Relaxed structures: Ti4Si3Ge

One point defect at a time was put into Ti4Si3Ge: Si vacancy (site 3 of 3); Ti-on-Si antisite (site 3 of 3); Ge vacancy. The perfect cell has 32 atoms. Its lattice was held, and the atoms relaxed.

Ti4Si3Ge (P2/m), relaxed in r2SCAN+D3(BJ)-ATM:
{"group": "P2/m", "cell": {"a": 4.276, "b": 3.629, "c": 7.556, "beta": 93.29}, "sites": [["Ge", "1b", 0, 0.5, 0], ["Si", "1d", 0.5, 0, 0], ["Si", "1f", 0, 0.5, 0.5], ["Si", "1g", 0.5, 0, 0.5], ["Ti", "2m", 0.0023, 0, 0.7435], ["Ti", "2n", 0.4986, 0.5, 0.253]]}

A neutral Si vacancy (site 3 of 3) in Ti4Si3Ge (P2/m), 32-atom cell, relaxed in r2SCAN:
{"group": "C2/m", "cell": {"a": 8.611, "b": 14.575, "c": 8.486, "beta": 116.98}, "sites": [["Ge", "4e", 0.25, 0.25, 0], ["Ge", "4i", 0.2387, 0.5, 0.9922], ["Si", "2c", 0, 0, 0.5], ["Si", "4g", 0, 0.1231, 0], ["Si", "4g", 0, 0.3771, 0], ["Si", "4h", 0, 0.248, 0.5], ["Si", "8j", 0.2493, 0.1276, 0.4998], ["Ti", "4i", 0.1362, 0, 0.26], ["Ti", "4i", 0.1363, 0.5, 0.2639], ["Ti", "8j", 0.1139, 0.3734, 0.7365], ["Ti", "8j", 0.1182, 0.124, 0.7453], ["Ti", "8j", 0.1271, 0.25, 0.2481]]}

A neutral Si vacancy (site 3 of 3) in Ti4Si3Ge (P2/m), 32-atom cell, relaxed in PBEsol:
{"group": "C2/m", "cell": {"a": 8.563, "b": 14.456, "c": 8.418, "beta": 116.67}, "sites": [["Ge", "4e", 0.25, 0.25, 0], ["Ge", "4i", 0.2391, 0.5, 0.9924], ["Si", "2c", 0, 0, 0.5], ["Si", "4g", 0, 0.1226, 0], ["Si", "4g", 0, 0.3771, 0], ["Si", "4h", 0, 0.2478, 0.5], ["Si", "8j", 0.2488, 0.1278, 0.5], ["Ti", "4i", 0.1358, 0.5, 0.2638], ["Ti", "4i", 0.1378, 0, 0.2605], ["Ti", "8j", 0.113, 0.3739, 0.7356], ["Ti", "8j", 0.1183, 0.1239, 0.7456], ["Ti", "8j", 0.127, 0.2499, 0.2477]]}

A neutral Si vacancy (site 3 of 3) in Ti4Si3Ge (P2/m), 32-atom cell, relaxed in r2SCAN+D3(BJ)-ATM:
{"group": "C2/m", "cell": {"a": 8.551, "b": 14.516, "c": 8.465, "beta": 116.99}, "sites": [["Ge", "4e", 0.25, 0.25, 0], ["Ge", "4i", 0.2396, 0.5, 0.9927], ["Si", "2c", 0, 0, 0.5], ["Si", "4g", 0, 0.1231, 0], ["Si", "4g", 0, 0.3772, 0], ["Si", "4h", 0, 0.2481, 0.5], ["Si", "8j", 0.2488, 0.1277, 0.4997], ["Ti", "4i", 0.1361, 0, 0.2603], ["Ti", "4i", 0.1362, 0.5, 0.2642], ["Ti", "8j", 0.1138, 0.3738, 0.7361], ["Ti", "8j", 0.1184, 0.1241, 0.7454], ["Ti", "8j", 0.127, 0.25, 0.2479]]}

A neutral Ti-on-Si antisite (site 3 of 3) in Ti4Si3Ge (P2/m), 32-atom cell, relaxed in r2SCAN:
{"group": "C2/m", "cell": {"a": 8.611, "b": 14.575, "c": 8.486, "beta": 116.98}, "sites": [["Ge", "4e", 0.25, 0.25, 0], ["Ge", "4i", 0.2288, 0, 0.9893], ["Si", "2c", 0, 0, 0.5], ["Si", "4g", 0, 0.1253, 0], ["Si", "4g", 0, 0.3717, 0], ["Si", "4h", 0, 0.2586, 0.5], ["Si", "8j", 0.2271, 0.3768, 0.4952], ["Ti", "2d", 0, 0.5, 0.5], ["Ti", "4i", 0.1336, 0.5, 0.2455], ["Ti", "4i", 0.1336, 0, 0.2578], ["Ti", "8j", 0.1088, 0.1286, 0.7325], ["Ti", "8j", 0.1238, 0.3747, 0.7578], ["Ti", "8j", 0.1342, 0.2493, 0.257]]}

A neutral Ti-on-Si antisite (site 3 of 3) in Ti4Si3Ge (P2/m), 32-atom cell, relaxed in PBEsol:
{"group": "C2/m", "cell": {"a": 8.563, "b": 14.456, "c": 8.418, "beta": 116.67}, "sites": [["Ge", "4e", 0.25, 0.25, 0], ["Ge", "4i", 0.2366, 0, 0.9927], ["Si", "2c", 0, 0, 0.5], ["Si", "4g", 0, 0.1252, 0], ["Si", "4g", 0, 0.3726, 0], ["Si", "4h", 0, 0.256, 0.5], ["Si", "8j", 0.2317, 0.3764, 0.4959], ["Ti", "2d", 0, 0.5, 0.5], ["Ti", "4i", 0.1321, 0.5, 0.2473], ["Ti", "4i", 0.1326, 0, 0.2566], ["Ti", "8j", 0.1117, 0.1279, 0.7351], ["Ti", "8j", 0.1232, 0.3741, 0.7549], ["Ti", "8j", 0.132, 0.2494, 0.255]]}

A neutral Ti-on-Si antisite (site 3 of 3) in Ti4Si3Ge (P2/m), 32-atom cell, relaxed in r2SCAN+D3(BJ)-ATM:
{"group": "C2/m", "cell": {"a": 8.551, "b": 14.516, "c": 8.465, "beta": 116.99}, "sites": [["Ge", "4e", 0.25, 0.25, 0], ["Ge", "4i", 0.2327, 0, 0.9909], ["Si", "2c", 0, 0, 0.5], ["Si", "4g", 0, 0.1254, 0], ["Si", "4g", 0, 0.3722, 0], ["Si", "4h", 0, 0.2576, 0.5], ["Si", "8j", 0.2298, 0.3766, 0.4958], ["Ti", "2d", 0, 0.5, 0.5], ["Ti", "4i", 0.1328, 0, 0.257], ["Ti", "4i", 0.133, 0.5, 0.2465], ["Ti", "8j", 0.1099, 0.1283, 0.7335], ["Ti", "8j", 0.1238, 0.3743, 0.7564], ["Ti", "8j", 0.1332, 0.2495, 0.2563]]}

A neutral Ge vacancy in Ti4Si3Ge (P2/m), 32-atom cell, relaxed in r2SCAN:
{"group": "C2/m", "cell": {"a": 8.611, "b": 14.575, "c": 8.486, "beta": 116.98}, "sites": [["Ge", "2b", 0, 0.5, 0], ["Ge", "4g", 0, 0.2511, 0], ["Si", "4f", 0.25, 0.25, 0.5], ["Si", "4h", 0, 0.1219, 0.5], ["Si", "4h", 0, 0.3757, 0.5], ["Si", "4i", 0.2328, 0, 0.4925], ["Si", "8j", 0.2427, 0.1262, 0.0002], ["Ti", "4i", 0.1289, 0, 0.7604], ["Ti", "4i", 0.1289, 0.5, 0.752], ["Ti", "8j", 0.1209, 0.2495, 0.7434], ["Ti", "8j", 0.1269, 0.1266, 0.2522], ["Ti", "8j", 0.1302, 0.3762, 0.2577]]}

A neutral Ge vacancy in Ti4Si3Ge (P2/m), 32-atom cell, relaxed in PBEsol:
{"group": "C2/m", "cell": {"a": 8.563, "b": 14.456, "c": 8.418, "beta": 116.67}, "sites": [["Ge", "2b", 0, 0.5, 0], ["Ge", "4g", 0, 0.2521, 0], ["Si", "4f", 0.25, 0.25, 0.5], ["Si", "4h", 0, 0.1222, 0.5], ["Si", "4h", 0, 0.3768, 0.5], ["Si", "4i", 0.235, 0, 0.4921], ["Si", "8j", 0.2436, 0.1264, 0.9996], ["Ti", "4i", 0.1287, 0, 0.76], ["Ti", "4i", 0.1315, 0.5, 0.7539], ["Ti", "8j", 0.1214, 0.25, 0.7434], ["Ti", "8j", 0.1249, 0.1263, 0.2499], ["Ti", "8j", 0.1299, 0.3765, 0.2577]]}

A neutral Ge vacancy in Ti4Si3Ge (P2/m), 32-atom cell, relaxed in r2SCAN+D3(BJ)-ATM:
{"group": "C2/m", "cell": {"a": 8.551, "b": 14.516, "c": 8.465, "beta": 116.99}, "sites": [["Ge", "2b", 0, 0.5, 0], ["Ge", "4g", 0, 0.2511, 0], ["Si", "4f", 0.25, 0.25, 0.5], ["Si", "4h", 0, 0.1219, 0.5], ["Si", "4h", 0, 0.3759, 0.5], ["Si", "4i", 0.2351, 0, 0.4931], ["Si", "8j", 0.2431, 0.1262, 0.0002], ["Ti", "4i", 0.129, 0, 0.7605], ["Ti", "4i", 0.1291, 0.5, 0.7528], ["Ti", "8j", 0.1211, 0.2496, 0.7435], ["Ti", "8j", 0.1266, 0.1263, 0.2518], ["Ti", "8j", 0.1298, 0.3761, 0.2574]]}
